Relaxed structures: AgGa7

In AgGa7, one Ga atom in 28 (next to 12 Ga) was replaced by Al, Si or Ge. All runs used one cell of 32 atoms, in which the atoms and the lattice relaxed.

AgGa7 (Fm-3m), relaxed in r2SCAN (our DFT code):
{"group": "Fm-3m", "cell": {"a": 8.254}, "sites": [["Ag", "4a", 0, 0, 0], ["Ga", "4b", 0, 0, 0.5], ["Ga", "24d", 0, 0.25, 0.25]]}

AgGa7 (Fm-3m), relaxed in SG4 (VASP):
{"group": "Fm-3m", "cell": {"a": 8.199}, "sites": [["Ag", "4a", 0, 0, 0], ["Ga", "4b", 0, 0, 0.5], ["Ga", "24d", 0, 0.25, 0.25]]}

AgGa7 (Fm-3m), relaxed in r2SCAN+SOC (our DFT code):
{"group": "Fm-3m", "cell": {"a": 8.253}, "sites": [["Ag", "4a", 0, 0, 0], ["Ga", "4b", 0, 0, 0.5], ["Ga", "24d", 0, 0.25, 0.25]]}

AgGa7 (Fm-3m), relaxed in HSE06 (our DFT code):
{"group": "Fm-3m", "cell": {"a": 8.34}, "sites": [["Ag", "4a", 0, 0, 0], ["Ga", "4b", 0, 0, 0.5], ["Ga", "24d", 0, 0.25, 0.25]]}

Al substituting for Ga (next to 12 Ga) in AgGa7 (Fm-3m), 1 in 28, relaxed in r2SCAN (our DFT code):
{"group": "Pm-3m", "cell": {"a": 8.242}, "sites": [["Ag", "1a", 0, 0, 0], ["Ag", "3c", 0, 0.5, 0.5], ["Al", "1b", 0.5, 0.5, 0.5], ["Ga", "3d", 0, 0, 0.5], ["Ga", "12i", 0, 0.2505, 0.2505], ["Ga", "12j", 0.2526, 0.2526, 0.5]]}

Al substituting for Ga (next to 12 Ga) in AgGa7 (Fm-3m), 1 in 28, relaxed in PBEsol (our DFT code):
{"group": "Pm-3m", "cell": {"a": 8.209}, "sites": [["Ag", "1a", 0, 0, 0], ["Ag", "3c", 0, 0.5, 0.5], ["Al", "1b", 0.5, 0.5, 0.5], ["Ga", "3d", 0, 0, 0.5], ["Ga", "12i", 0, 0.2503, 0.2503], ["Ga", "12j", 0.252, 0.252, 0.5]]}

Al substituting for Ga (next to 12 Ga) in AgGa7 (Fm-3m), 1 in 28, relaxed in SG4 (VASP):
{"group": "Pm-3m", "cell": {"a": 8.19}, "sites": [["Ag", "1a", 0, 0, 0], ["Ag", "3c", 0, 0.5, 0.5], ["Al", "1b", 0.5, 0.5, 0.5], ["Ga", "3d", 0, 0, 0.5], ["Ga", "12i", 0, 0.2502, 0.2502], ["Ga", "12j", 0.2519, 0.2519, 0.5]]}

Al substituting for Ga (next to 12 Ga) in AgGa7 (Fm-3m), 1 in 28, relaxed in r2SCAN+SOC (our DFT code):
{"group": "Pm-3m", "cell": {"a": 8.241}, "sites": [["Ag", "1a", 0, 0, 0], ["Ag", "3c", 0, 0.5, 0.5], ["Al", "1b", 0.5, 0.5, 0.5], ["Ga", "3d", 0, 0, 0.5], ["Ga", "12i", 0, 0.2505, 0.2505], ["Ga", "12j", 0.2525, 0.2525, 0.5]]}

Al substituting for Ga (next to 12 Ga) in AgGa7 (Fm-3m), 1 in 28, relaxed in HSE06 (our DFT code):
{"group": "Pm-3m", "cell": {"a": 8.326}, "sites": [["Ag", "1a", 0, 0, 0], ["Ag", "3c", 0, 0.5, 0.5], ["Al", "1b", 0.5, 0.5, 0.5], ["Ga", "3d", 0, 0, 0.5], ["Ga", "12i", 0, 0.2504, 0.2504], ["Ga", "12j", 0.2527, 0.2527, 0.5]]}

Si substituting for Ga (next to 12 Ga) in AgGa7 (Fm-3m), 1 in 28, relaxed in r2SCAN (our DFT code):
{"group": "Pm-3m", "cell": {"a": 8.241}, "sites": [["Ag", "1a", 0, 0, 0], ["Ag", "3c", 0, 0.5, 0.5], ["Ga", "3d", 0, 0, 0.5], ["Ga", "12i", 0, 0.2507, 0.2507], ["Ga", "12j", 0.2538, 0.2538, 0.5], ["Si", "1b", 0.5, 0.5, 0.5]]}

Si substituting for Ga (next to 12 Ga) in AgGa7 (Fm-3m), 1 in 28, relaxed in PBEsol (our DFT code):
{"group": "Pm-3m", "cell": {"a": 8.206}, "sites": [["Ag", "1a", 0, 0, 0], ["Ag", "3c", 0, 0.5, 0.5], ["Ga", "3d", 0, 0, 0.5], ["Ga", "12i", 0, 0.2507, 0.2507], ["Ga", "12j", 0.2535, 0.2535, 0.5], ["Si", "1b", 0.5, 0.5, 0.5]]}

Si substituting for Ga (next to 12 Ga) in AgGa7 (Fm-3m), 1 in 28, relaxed in SG4 (VASP):
{"group": "Pm-3m", "cell": {"a": 8.184}, "sites": [["Ag", "1a", 0, 0, 0], ["Ag", "3c", 0, 0.5, 0.5], ["Ga", "3d", 0, 0, 0.5], ["Ga", "12i", 0, 0.2506, 0.2506], ["Ga", "12j", 0.2535, 0.2535, 0.5], ["Si", "1b", 0.5, 0.5, 0.5]]}

Si substituting for Ga (next to 12 Ga) in AgGa7 (Fm-3m), 1 in 28, relaxed in r2SCAN+SOC (our DFT code):
{"group": "Pm-3m", "cell": {"a": 8.24}, "sites": [["Ag", "1a", 0, 0, 0], ["Ag", "3c", 0, 0.5, 0.5], ["Ga", "3d", 0, 0, 0.5], ["Ga", "12i", 0, 0.2507, 0.2507], ["Ga", "12j", 0.2537, 0.2537, 0.5], ["Si", "1b", 0.5, 0.5, 0.5]]}

Si substituting for Ga (next to 12 Ga) in AgGa7 (Fm-3m), 1 in 28, relaxed in HSE06 (our DFT code):
{"group": "Pm-3m", "cell": {"a": 8.323}, "sites": [["Ag", "1a", 0, 0, 0], ["Ag", "3c", 0, 0.5, 0.5], ["Ga", "3d", 0, 0, 0.5], ["Ga", "12i", 0, 0.2509, 0.2509], ["Ga", "12j", 0.2542, 0.2542, 0.5], ["Si", "1b", 0.5, 0.5, 0.5]]}

Ge substituting for Ga (next to 12 Ga) in AgGa7 (Fm-3m), 1 in 28, relaxed in r2SCAN (our DFT code):
{"group": "Pm-3m", "cell": {"a": 8.261}, "sites": [["Ag", "1a", 0, 0, 0], ["Ag", "3c", 0, 0.5, 0.5], ["Ga", "3d", 0, 0, 0.5], ["Ga", "12i", 0, 0.2503, 0.2503], ["Ga", "12j", 0.2501, 0.2501, 0.5], ["Ge", "1b", 0.5, 0.5, 0.5]]}

Ge substituting for Ga (next to 12 Ga) in AgGa7 (Fm-3m), 1 in 28, relaxed in PBEsol (our DFT code):
{"group": "Pm-3m", "cell": {"a": 8.225}, "sites": [["Ag", "1a", 0, 0, 0], ["Ag", "3c", 0, 0.5, 0.5], ["Ga", "3d", 0, 0, 0.5], ["Ga", "12i", 0, 0.2504, 0.2504], ["Ga", "12j", 0.2502, 0.2502, 0.5], ["Ge", "1b", 0.5, 0.5, 0.5]]}

Ge substituting for Ga (next to 12 Ga) in AgGa7 (Fm-3m), 1 in 28, relaxed in SG4 (VASP):
{"group": "Pm-3m", "cell": {"a": 8.202}, "sites": [["Ag", "1a", 0, 0, 0], ["Ag", "3c", 0, 0.5, 0.5], ["Ga", "3d", 0, 0, 0.5], ["Ga", "12i", 0, 0.2503, 0.2503], ["Ga", "12j", 0.2502, 0.2502, 0.5], ["Ge", "1b", 0.5, 0.5, 0.5]]}

Ge substituting for Ga (next to 12 Ga) in AgGa7 (Fm-3m), 1 in 28, relaxed in r2SCAN+SOC (our DFT code):
{"group": "Pm-3m", "cell": {"a": 8.259}, "sites": [["Ag", "1a", 0, 0, 0], ["Ag", "3c", 0, 0.5, 0.5], ["Ga", "3d", 0, 0, 0.5], ["Ga", "12i", 0, 0.2503, 0.2503], ["Ga", "12j", 0.25, 0.25, 0.5], ["Ge", "1b", 0.5, 0.5, 0.5]]}

Ge substituting for Ga (next to 12 Ga) in AgGa7 (Fm-3m), 1 in 28, relaxed in HSE06 (our DFT code):
{"group": "Pm-3m", "cell": {"a": 8.343}, "sites": [["Ag", "1a", 0, 0, 0], ["Ag", "3c", 0, 0.5, 0.5], ["Ga", "3d", 0, 0, 0.5], ["Ga", "12i", 0, 0.2505, 0.2505], ["Ga", "12j", 0.2507, 0.2507, 0.5], ["Ge", "1b", 0.5, 0.5, 0.5]]}
